AgSnCl3 (P1)

The starting structure is a calculated one from the Alexandria database (agm002142641).

Method
Structure relaxed by PBEsol in the program VASP. Also run on that structure: G0W0@r2SCAN (VASP). Relaxed separately: the machine-learned potential MACE-MPA-0.

Computing times, on virtual CPUs of a shared Intel Xeon server
Method | k-points | One run
PBEsol (VASP) | 6×5×4 | 2.5 min on 1 CPU
TASK (VASP) | 6×5×4 | 4.3 min on 2 CPUs
DD-r2SCANH (VASP) | 4×3×2 | 69 s on 6 CPUs
HSE06 (VASP) | 4×3×2 | 1.9 min on 6 CPUs
G0W0@r2SCAN (VASP) | 4×3×4 | 48 min on 16 CPUs
evGW0@r2SCAN (VASP) | 3×2×3 | 28 min on 16 CPUs
G0W0+BSE (VASP) | 5×4×4 | 16 min on 16 CPUs
MACE-MPA-0 | n/a | under 1 s on 1 CPU
One run is the wall time to compute the 5-atom cell from scratch, at fixed geometry with those k-points, plus any analysis of its bands, orbitals and charges, which differs between methods. One run of DD-r2SCANH (VASP) leaves out the run for its permittivity. The time of a method with +BSE in its name includes its semilocal bands and screening, but not the run whose gap it borrows.

The G0W0@r2SCAN k-mesh misses a band edge, which was reached by a step of 0.21 eV along the PBEsol bands.

Properties
Property | PBEsol | G0W0@r2SCAN | MACE-MPA-0
Band gap (eV) | 2.61 | 4.44 | n/a
Formation energy (eV/atom) | −0.773 | n/a | −0.906
Volume per atom (Å³) | 30.23 | n/a | 34.06
Mean static permittivity | 15.6 | n/a | n/a
Bulk modulus (GPa) | 13 | n/a | 11

In PBEsol the gap is indirect; the valence edge is mainly Ag d and Cl p; the conduction edge is mainly Sn p. The self-consistent evGW0@r2SCAN in the program VASP gives a band gap of 4.77 eV. r2SCAN in the program VASP has no result, as it relaxes the parent to another structure. r2SCAN in the program GPAW has no result, as it relaxes the crystal to another structure. Excitons were added by the Bethe-Salpeter equation (G0W0+BSE, in VASP), on r2SCAN bands moved rigidly to the gap of G0W0@r2SCAN. In tests, such excitons' binding energies lay 10 to 90% above those of published calculations. The ions are held still. In a polar crystal their screening weakens the real binding, at times severalfold if it is well under 1 eV. The equation's k-mesh and limited bands can put its refractive index 5% off, or 10% near the absorption edge. Too narrow a borrowed gap puts the excitons too low by as much, and an index too high. In G0W0+BSE, the lowest direct exciton's binding energy is 0.77 eV, the lowest bright exciton's energy is 4.05 eV and the mean refractive index at 589 nm is 2.08. The binding energy counts from the smallest direct gap, and that exciton is bright.

Stability
At 0 K, PBEsol finds no imaginary vibration at the zone centre, though PBEsol in the program GPAW finds almost no stiffness against one strain.

Structure
Triclinic, P1 (No. 1), with a = 4.233 Å, b = 5.626 Å, c = 6.586 Å, α = 104.6°, β = 95.0°, γ = 90.3°
Cl (0.014, 0.498, 0.073), (0.553, 0.019, 0.225), (0.093, 0.882, 0.619)
Ag (0.011, 0.999, 0.997)
Sn (0.601, 0.628, 0.368)